Relaxed structures: ScGe2SbTe5

One point defect at a time was put into ScGe2SbTe5: Sb-on-Ge antisite (site 2 of 2); Ge-on-Sb antisite; O interstitial. The perfect cell has 36 atoms. Its lattice was held, and the atoms relaxed.

A neutral Sb-on-Ge antisite (site 2 of 2) in ScGe2SbTe5 (P3m1), 36-atom cell, relaxed in rVV10:
{"group": "P3m1", "cell": {"a": 8.568, "c": 17.282}, "sites": [["Ge", "1c", "2/3", "1/3", 0.1085], ["Ge", "3d", 0.1648, 0.3297, 0.1016], ["Ge", "3d", 0.3352, 0.1676, 0.8938], ["Sb", "1a", 0, 0, 0.6692], ["Sb", "1b", "1/3", "2/3", 0.8989], ["Sb", "3d", 0.5003, 0.0006, 0.6693], ["Sc", "1a", 0, 0, 0.3215], ["Sc", "3d", 0.002, 0.501, 0.3199], ["Te", "1a", 0, 0, 0.0088], ["Te", "1b", "1/3", "2/3", 0.2177], ["Te", "1b", "1/3", "2/3", 0.5726], ["Te", "1c", "2/3", "1/3", 0.4081], ["Te", "1c", "2/3", "1/3", 0.8025], ["Te", "3d", 0.1624, 0.3249, 0.8006], ["Te", "3d", 0.1668, 0.3335, 0.4108], ["Te", "3d", 0.3316, 0.1658, 0.2183], ["Te", "3d", 0.3371, 0.1685, 0.572], ["Te", "3d", 0.5031, 0.0063, 0.0111]]}

A neutral Ge-on-Sb antisite in ScGe2SbTe5 (P3m1), 36-atom cell, relaxed in rVV10:
{"group": "P3m1", "cell": {"a": 8.568, "c": 17.282}, "sites": [["Ge", "1a", 0, 0, 0.1005], ["Ge", "1b", "1/3", "2/3", 0.6704], ["Ge", "1c", "2/3", "1/3", 0.8893], ["Ge", "3d", 0.168, 0.3359, 0.8916], ["Ge", "3d", 0.5007, 0.0014, 0.1014], ["Sb", "3d", 0.3316, 0.1658, 0.6687], ["Sc", "1b", "1/3", "2/3", 0.3203], ["Sc", "3d", 0.332, 0.166, 0.3204], ["Te", "1a", 0, 0, 0.4099], ["Te", "1a", 0, 0, 0.8025], ["Te", "1b", "1/3", "2/3", 0.0104], ["Te", "1c", "2/3", "1/3", 0.2207], ["Te", "1c", "2/3", "1/3", 0.5714], ["Te", "3d", 0.0025, 0.5012, 0.8021], ["Te", "3d", 0.1671, 0.3341, 0.2206], ["Te", "3d", 0.1718, 0.3436, 0.5757], ["Te", "3d", 0.3334, 0.1667, 0.0103], ["Te", "3d", 0.5, 0, 0.4109]]}

A neutral O interstitial in ScGe2SbTe5 (P3m1), 36-atom cell, relaxed in rVV10:
37
Lattice="4.284 -7.4201 0 -8.568 0 0 0 0 -17.2825" pbc="T T T"
Ge -2.059 -6.263 -15.499
Ge 2.215 -6.302 -15.55
Ge -4.322 -2.618 -15.545
Ge 0.029 -2.567 -15.454
Te -4.291 -4.967 -13.897
Te 0.009 -4.965 -13.868
Te -6.408 -1.267 -13.899
Te -2.148 -1.271 -13.901
Sb -0.055 -0.162 -11.776
Sb -2.117 -3.821 -11.702
Sb 2.194 -3.805 -11.673
Sb -4.266 -0.108 -11.663
Te -2.188 -6.269 -10.025
Te 2.189 -6.261 -9.996
Te -0.007 -2.531 -9.998
Te -4.27 -2.53 -9.949
Te -0.295 -5.316 -7.508
Te -6.507 -1.203 -7.09
Te -2.133 -1.222 -7.072
Te -4.334 -4.845 -7.016
O 0.121 -3.931 -5.925
Sc -1.874 -3.704 -5.58
Sc -4.337 -7.322 -5.521
Sc 2.052 -3.628 -5.491
Sc -4.326 -0.127 -5.509
Te -2.107 -6.109 -3.779
Te 2.045 -6.123 -3.788
Te -4.309 -2.465 -3.724
Te -0.046 -2.212 -3.545
Ge -0.032 -5.006 -1.802
Ge -6.311 -1.297 -1.813
Ge -4.265 -4.975 -1.75
Ge -2.078 -1.228 -1.741
Te -6.419 -3.685 -0.164
Te -2.156 -3.68 -0.159
Te -4.286 -7.382 -0.122
Te -0.02 -7.342 -0.098
